Crystal record: Ti3VC2 (R-3m)

Ti3VC2 was modelled from Ti3TaC2 (R-3m) by replacing Ta by V.

How was it computed?
We optimised the atoms and lattice with plane-wave PBEsol, keeping the symmetry. For comparison we relaxed it with the hybrid HSE06.

Computing times, on virtual CPUs of a shared AMD EPYC server
Method | k-points | One run
PBEsol | 7×7×7 | 32 s on 1 CPU
r2SCAN | 7×7×7 | 57 s on 1 CPU
HSE06 | 7×7×7 | 44 s on 8 CPUs
One run is the wall time to compute the 12-atom cell from scratch, at fixed geometry with those k-points, plus any analysis of its bands, orbitals and charges, which differs between methods.

The formation energy's elemental references include diamond-cubic C. The resistivity is only the part that phonons cause in a perfect, ordered crystal, by the Boltzmann equation with harmonic phonons and no thermal expansion. In tests, half of 74 compounds measured 1.1 to 2 times r2SCAN's value, or 1.2 to 2.1 times PBEsol's, in part from their defects. A quarter measured more, carbides often several times as much, and a few about a third less than was computed. With a mean free path under about 3 nm a real metal's resistivity begins to saturate. That is left out, and may be why PBEsol puts titanium's and vanadium's about 25% high. Vanadium's is 60% high in r2SCAN, which makes its coupling too strong. The mean over directions is the inverse of the mean conductivity, and is near a polycrystal's value. HSE06 tends to make a metal's bands too wide and its moments too large, so a GGA is often nearer to measurement.

What does the calculation predict?
Property | PBEsol | HSE06
Formation energy (eV/atom) | −0.651 | −0.713
Volume per atom (Å³) | 12.24 | 12.36
Resistivity from phonons at 300 K (mean over directions), in μΩ cm | 40.8 | n/a
Bulk modulus (GPa) | 162 | n/a

It has no band gap in PBEsol, and the states at the Fermi level are mainly Ti d and V d. It has none in HSE06 either. r2SCAN in a DFT program disagrees on the resistivity from phonons at 300 K (mean over directions), giving 56.1 μΩ cm.

What is known of its stability?
At 0 K, PBEsol finds no imaginary vibration in a supercell of 96 atoms.

Where are the atoms?
data_Ti3VC2
_symmetry_space_group_name_H-M 'R-3m'
_symmetry_Int_Tables_number 166
_cell_length_a 6.025
_cell_length_b 6.025
_cell_length_c 14.016
_cell_angle_alpha 90
_cell_angle_beta 90
_cell_angle_gamma 120
loop_
_atom_site_label
_atom_site_fract_x
_atom_site_fract_y
_atom_site_fract_z
C1 0 0 0
C2 0 0.5 0
Ti1 0.1634 0.3268 0.0833
V1 0 0 0.2633